Crystal record: MgNi3Ag2 (P-3m1)

MgNi3Ag2 was derived from MgPd3Cu2 (P-3m1) by replacing Cu by Ag, then replacing Pd by Ni.

Method
Our DFT code relaxed the cell in r2SCAN, with our DFT code's soft PAW datasets, plane waves to 500 eV, Gaussian smearing of 0.1 eV. A copy was also relaxed with the hybrid HSE06 (our DFT code) and PBEsol (our DFT code).

Computing times, on virtual CPUs of a shared AMD EPYC server
Method | k-points | One run
r2SCAN (our DFT code) | 10×10×7 | 37 s on 1 CPU
PBEsol (our DFT code) | 10×10×7 | 32 s on 1 CPU
SCAN (VASP) | 10×10×7 | not given
MS0 (VASP) | 10×10×7 | not given
HSE06 (our DFT code) | 8×8×6 | 41 s on 4 CPUs
RPA@r2SCAN (VASP) | n/a | not given
PBEsol+DMFT (w2dynamics) | 12×12×8 | not given
One run is the wall time to compute the 6-atom cell from scratch, at fixed geometry with those k-points, plus any analysis of its bands, orbitals and charges, which differs between methods. The RPA's time for a cell covers about twenty starts of its program, on the primitive cell and several k-meshes, which count as one run. DMFT's k-points and times are for primitive cells, which can have fewer atoms, and one run covers its bands and all the iterations of its loop.

A machine-learned potential finds that this structure, once disturbed, distorts and gains at least 22 meV per atom. The properties listed below are for a state with no moment on Ni. HSE06 tends to make a metal's bands too wide and its moments too large, so a GGA is often nearer to measurement. The density of states is a broadened average over interpolated bands, and can be 20% or more from the value at the Fermi level itself.

Structure
{"space_group": "P-3m1 (No. 164)", "abc_angstrom": [4.252, 4.252, 5.207], "angles": [90, 90, 120], "sites": [["Mg", "1a", 0, 0, 0], ["Ag", "2d", 0.6667, 0.3333, 0.3331], ["Ni", "1b", 0, 0, 0.5], ["Ni", "2d", 0.3333, 0.6667, 0.1656]]}

Stability
At 0 K, r2SCAN finds no imaginary vibration at the zone centre, though the machine-learned potential PET-OMat-S finds it unstable, with imaginary vibration in a supercell of 48 atoms (down to 31i cm⁻¹). In r2SCAN it is unstable against its elements. The RPA's numerical error is about 5 meV per atom in a crystal with a clear gap and 15 in one without, or at times three times that, so it doesn't resolve smaller differences. Its formation energies count from magnetic elements whose own energies can be 0.1 to 0.2 eV per atom off. In RPA@r2SCAN (VASP), at the r2SCAN geometry, this crystal's formation energy from the elements is 0.118 eV/atom.

Properties
Property | r2SCAN | HSE06 | PBEsol
Formation energy (eV/atom) | 0.183 | 0.168 | 0.117
Volume per atom (Å³) | 13.59 | 13.78 | 13.38
Bulk modulus (GPa) | n/a | 121 | 141
Density of states at E_F (states/eV per atom) | 0.56 | 0.24 | 0.55
Shear modulus (GPa) | n/a | 39 | 40

It has no band gap in r2SCAN, and the states at the Fermi level are mainly Ni d. It has none in HSE06 either. The force field EAM disagrees on the volume per atom, giving 15.34 Å³. Dynamical mean-field theory (PBEsol+DMFT in w2dynamics; U = 8.5 eV and J = 0.93 eV on Ni d) describes the paramagnet at 600 K. Such results depend on U and J. The paramagnet is a Fermi liquid. It has a mass enhancement of 1.8 and no large unscreened d moment.